Relaxed structures: NbSe2

In NbSe2, one Nb atom in 12 (site 2 of 2) was replaced by Y, Lu or Ir. All runs used one cell of 36 atoms, in which the atoms and the lattice relaxed.

NbSe2 (P63/mmc), relaxed in r2SCAN+D3(BJ)-ATM:
{"group": "P6_3/mmc", "cell": {"a": 3.478, "c": 25.202}, "sites": [["Nb", "2a", 0, 0, 0], ["Nb", "2b", 0, 0, 0.25], ["Se", "4f", "1/3", "2/3", 0.0654], ["Se", "4f", "1/3", "2/3", 0.6844]]}

Y substituting for Nb (site 2 of 2) in NbSe2 (P63/mmc), 1 in 12, relaxed in r2SCAN+D3(BJ):
{"group": "P-62m", "cell": {"a": 6.101, "c": 24.95}, "sites": [["Nb", "1b", 0, 0, 0.5], ["Nb", "2c", "1/3", "2/3", 0], ["Nb", "2d", "1/3", "2/3", 0.5], ["Nb", "2e", 0, 0, 0.252], ["Nb", "4h", "1/3", "2/3", 0.2516], ["Se", "6i", 0, 0.3326, 0.1865], ["Se", "6i", 0, 0.3333, 0.4344], ["Se", "6i", 0, 0.637, 0.068], ["Se", "6i", 0, 0.6664, 0.317], ["Y", "1a", 0, 0, 0]]}

Y substituting for Nb (site 2 of 2) in NbSe2 (P63/mmc), 1 in 12, relaxed in rVV10:
{"group": "P-62m", "cell": {"a": 6.18, "c": 25.153}, "sites": [["Nb", "1b", 0, 0, 0.5], ["Nb", "2c", "1/3", "2/3", 0], ["Nb", "2d", "1/3", "2/3", 0.5], ["Nb", "2e", 0, 0, 0.2517], ["Nb", "4h", "1/3", "2/3", 0.2513], ["Se", "6i", 0, 0.3327, 0.1854], ["Se", "6i", 0, 0.3333, 0.4337], ["Se", "6i", 0, 0.6383, 0.0687], ["Se", "6i", 0, 0.6664, 0.3175], ["Y", "1a", 0, 0, 0]]}

Y substituting for Nb (site 2 of 2) in NbSe2 (P63/mmc), 1 in 12, relaxed in r2SCAN+D3(BJ)-ATM:
{"group": "P-62m", "cell": {"a": 6.112, "c": 25.169}, "sites": [["Nb", "1b", 0, 0, 0.5], ["Nb", "2c", "1/3", "2/3", 0], ["Nb", "2d", "1/3", "2/3", 0.5], ["Nb", "2e", 0, 0, 0.2519], ["Nb", "4h", "1/3", "2/3", 0.2516], ["Se", "6i", 0, 0.3327, 0.187], ["Se", "6i", 0, 0.3333, 0.435], ["Se", "6i", 0, 0.6367, 0.0674], ["Se", "6i", 0, 0.6664, 0.3163], ["Y", "1a", 0, 0, 0]]}

Lu substituting for Nb (site 2 of 2) in NbSe2 (P63/mmc), 1 in 12, relaxed in r2SCAN+D3(BJ):
{"group": "P-62m", "cell": {"a": 6.083, "c": 24.949}, "sites": [["Lu", "1a", 0, 0, 0], ["Nb", "1b", 0, 0, 0.5], ["Nb", "2c", "1/3", "2/3", 0], ["Nb", "2d", "1/3", "2/3", 0.5], ["Nb", "2e", 0, 0, 0.2515], ["Nb", "4h", "1/3", "2/3", 0.2512], ["Se", "6i", 0, 0.3328, 0.1859], ["Se", "6i", 0, 0.3333, 0.4343], ["Se", "6i", 0, 0.6441, 0.0675], ["Se", "6i", 0, 0.6664, 0.3167]]}

Lu substituting for Nb (site 2 of 2) in NbSe2 (P63/mmc), 1 in 12, relaxed in rVV10:
{"group": "P-62m", "cell": {"a": 6.161, "c": 25.17}, "sites": [["Lu", "1a", 0, 0, 0], ["Nb", "1b", 0, 0, 0.5], ["Nb", "2c", "1/3", "2/3", 0], ["Nb", "2d", "1/3", "2/3", 0.5], ["Nb", "2e", 0, 0, 0.2513], ["Nb", "4h", "1/3", "2/3", 0.251], ["Se", "6i", 0, 0.3329, 0.1848], ["Se", "6i", 0, 0.3333, 0.4336], ["Se", "6i", 0, 0.6445, 0.0683], ["Se", "6i", 0, 0.6665, 0.3173]]}

Lu substituting for Nb (site 2 of 2) in NbSe2 (P63/mmc), 1 in 12, relaxed in r2SCAN+D3(BJ)-ATM:
{"group": "P-62m", "cell": {"a": 6.093, "c": 25.17}, "sites": [["Lu", "1a", 0, 0, 0], ["Nb", "1b", 0, 0, 0.5], ["Nb", "2c", "1/3", "2/3", 0], ["Nb", "2d", "1/3", "2/3", 0.5], ["Nb", "2e", 0, 0, 0.2515], ["Nb", "4h", "1/3", "2/3", 0.2512], ["Se", "6i", 0, 0.3329, 0.1865], ["Se", "6i", 0, 0.3333, 0.4348], ["Se", "6i", 0, 0.6438, 0.067], ["Se", "6i", 0, 0.6665, 0.3161]]}

Ir substituting for Nb (site 2 of 2) in NbSe2 (P63/mmc), 1 in 12, relaxed in r2SCAN+D3(BJ):
{"group": "P-62m", "cell": {"a": 5.981, "c": 25.104}, "sites": [["Ir", "1a", 0, 0, 0], ["Nb", "1b", 0, 0, 0.5], ["Nb", "2c", "1/3", "2/3", 0], ["Nb", "2d", "1/3", "2/3", 0.5], ["Nb", "2e", 0, 0, 0.2506], ["Nb", "4h", "1/3", "2/3", 0.2511], ["Se", "6i", 0, 0.3333, 0.4339], ["Se", "6i", 0, 0.3346, 0.1847], ["Se", "6i", 0, 0.6674, 0.3169], ["Se", "6i", 0, 0.6735, 0.065]]}

Ir substituting for Nb (site 2 of 2) in NbSe2 (P63/mmc), 1 in 12, relaxed in rVV10:
{"group": "P-62m", "cell": {"a": 6.061, "c": 25.361}, "sites": [["Ir", "1a", 0, 0, 0], ["Nb", "1b", 0, 0, 0.5], ["Nb", "2c", "1/3", "2/3", 0], ["Nb", "2d", "1/3", "2/3", 0.5], ["Nb", "2e", 0, 0, 0.2503], ["Nb", "4h", "1/3", "2/3", 0.2509], ["Se", "6i", 0, 0.3334, 0.4333], ["Se", "6i", 0, 0.3348, 0.1838], ["Se", "6i", 0, 0.6675, 0.3175], ["Se", "6i", 0, 0.6716, 0.0659]]}

Ir substituting for Nb (site 2 of 2) in NbSe2 (P63/mmc), 1 in 12, relaxed in r2SCAN+D3(BJ)-ATM:
{"group": "P-62m", "cell": {"a": 5.992, "c": 25.332}, "sites": [["Ir", "1a", 0, 0, 0], ["Nb", "1b", 0, 0, 0.5], ["Nb", "2c", "1/3", "2/3", 0], ["Nb", "2d", "1/3", "2/3", 0.5], ["Nb", "2e", 0, 0, 0.2508], ["Nb", "4h", "1/3", "2/3", 0.2512], ["Se", "6i", 0, 0.3333, 0.4345], ["Se", "6i", 0, 0.3344, 0.1855], ["Se", "6i", 0, 0.6673, 0.3165], ["Se", "6i", 0, 0.6737, 0.0644]]}
